Relaxed structures: Ca2ScPt7P3

One point defect at a time was put into Ca2ScPt7P3: Pt vacancy (site 3 of 4); Sc interstitial; Ne interstitial. The perfect cell has 26 atoms. Its lattice was held, and the atoms relaxed.

A neutral Pt vacancy (site 3 of 4) in Ca2ScPt7P3 (I-4m2), 26-atom cell, relaxed in r2SCAN:
25
Lattice="-4.039 -4.039 0 -4.039 4.039 0 2.0195 2.0195 -13.5764" pbc="T T T"
Pt -4.039 0.014 -13.55
Pt -4.039 4.025 -13.55
Sc -1.955 2.019 -13.513
Sc 1.955 2.02 -13.513
Pt -2.02 0 -11.568
Pt -4.039 2.02 -11.587
Pt -2.02 4.039 -11.567
P -4.039 0.046 -10.281
P -4.039 3.993 -10.281
Ca -2.033 -2.018 -9.095
Ca -2.006 2.018 -9.095
Pt -4.041 -0.015 -7.969
Pt 0.002 0.015 -7.969
P -4.039 -2.02 -6.773
P -4.039 2.02 -6.839
Pt -6.04 2.018 -5.626
Pt -2.038 2.021 -5.626
Ca -4.037 0.001 -4.526
Ca -0.002 -0.001 -4.526
P -2.018 -2.014 -3.33
P -2.021 2.014 -3.33
Pt -4.039 -2.02 -1.954
Pt -6.059 0 -2.048
Pt -2.019 0 -1.992
Pt -4.039 2.02 -1.948

A neutral Pt vacancy (site 3 of 4) in Ca2ScPt7P3 (I-4m2), 26-atom cell, relaxed in PBEsol:
25
Lattice="-4.0144 -4.0144 0 -4.0144 4.0144 0 2.0072 2.0072 -13.4964" pbc="T T T"
Pt -4.015 0.017 -13.472
Pt -4.014 3.997 -13.472
Sc -1.942 2.007 -13.431
Sc 1.942 2.008 -13.431
Pt -2.007 0 -11.503
Pt -4.014 2.007 -11.518
Pt -2.007 4.014 -11.502
P -4.014 0.025 -10.223
P -4.015 3.989 -10.223
Ca -2.014 -2.006 -9.046
Ca -2.001 2.006 -9.046
Pt -4.016 -0.017 -7.914
Pt 0.001 0.017 -7.914
P -4.014 2.007 -6.799
P -4.014 -2.007 -6.732
Pt -6.004 2.007 -5.605
Pt -2.025 2.007 -5.605
Ca -4.013 0.001 -4.494
Ca -0.001 -0.001 -4.494
P -2.006 -2.003 -3.315
P -2.009 2.003 -3.315
Pt -6.022 0 -2.022
Pt -2.007 0 -1.974
Pt -4.014 -2.007 -1.942
Pt -4.014 2.007 -1.937

A neutral Sc interstitial in Ca2ScPt7P3 (I-4m2), 26-atom cell, relaxed in r2SCAN:
{"group": "C222", "cell": {"a": 5.712, "b": 27.153, "c": 5.712}, "sites": [["Ca", "8l", 0.2488, 0.0909, 0.7488], ["P", "2a", 0, 0, 0], ["P", "2c", 0, 0.5, 0.5], ["P", "8l", 0.2446, 0.37, 0.2443], ["Pt", "4g", 0, 0.1783, 0], ["Pt", "4g", 0, 0.3206, 0], ["Pt", "4h", 0, 0.1761, 0.5], ["Pt", "4h", 0, 0.3221, 0.5], ["Pt", "4k", 0.25, 0.25, 0.2541], ["Pt", "8l", 0.2283, 0.454, 0.2284], ["Sc", "2d", 0, 0, 0.5], ["Sc", "4k", 0.25, 0.25, 0.7483]]}

A neutral Sc interstitial in Ca2ScPt7P3 (I-4m2), 26-atom cell, relaxed in PBEsol:
{"group": "C222", "cell": {"a": 5.677, "b": 26.993, "c": 5.677}, "sites": [["Ca", "8l", 0.2475, 0.4093, 0.7524], ["P", "2a", 0, 0, 0], ["P", "2c", 0, 0.5, 0.5], ["P", "8l", 0.244, 0.1295, 0.2564], ["Pt", "4g", 0, 0.1777, 0], ["Pt", "4g", 0, 0.3239, 0], ["Pt", "4h", 0, 0.1795, 0.5], ["Pt", "4h", 0, 0.3217, 0.5], ["Pt", "4k", 0.25, 0.25, 0.2456], ["Pt", "8l", 0.225, 0.0453, 0.2749], ["Sc", "2b", 0, 0.5, 0], ["Sc", "4k", 0.25, 0.25, 0.7517]]}

A neutral Ne interstitial in Ca2ScPt7P3 (I-4m2), 26-atom cell, relaxed in r2SCAN:
{"group": "C222", "cell": {"a": 5.712, "b": 27.153, "c": 5.712}, "sites": [["Ca", "8l", 0.2394, 0.0843, 0.7393], ["Ne", "2d", 0, 0, 0.5], ["P", "2a", 0, 0, 0], ["P", "2c", 0, 0.5, 0.5], ["P", "8l", 0.2441, 0.3721, 0.2437], ["Pt", "4g", 0, 0.1775, 0], ["Pt", "4g", 0, 0.3224, 0], ["Pt", "4h", 0, 0.1746, 0.5], ["Pt", "4h", 0, 0.323, 0.5], ["Pt", "4k", 0.25, 0.25, 0.2533], ["Pt", "8l", 0.2218, 0.455, 0.2216], ["Sc", "4k", 0.25, 0.25, 0.7487]]}

A neutral Ne interstitial in Ca2ScPt7P3 (I-4m2), 26-atom cell, relaxed in PBEsol:
{"group": "C222", "cell": {"a": 5.677, "b": 26.993, "c": 5.677}, "sites": [["Ca", "8l", 0.2352, 0.4154, 0.765], ["Ne", "2b", 0, 0.5, 0], ["P", "2a", 0, 0, 0], ["P", "2c", 0, 0.5, 0.5], ["P", "8l", 0.243, 0.1273, 0.2575], ["Pt", "4g", 0, 0.1767, 0], ["Pt", "4g", 0, 0.3253, 0], ["Pt", "4h", 0, 0.1779, 0.5], ["Pt", "4h", 0, 0.3228, 0.5], ["Pt", "4k", 0.25, 0.25, 0.2461], ["Pt", "8l", 0.2137, 0.0439, 0.2865], ["Sc", "4k", 0.25, 0.25, 0.7513]]}
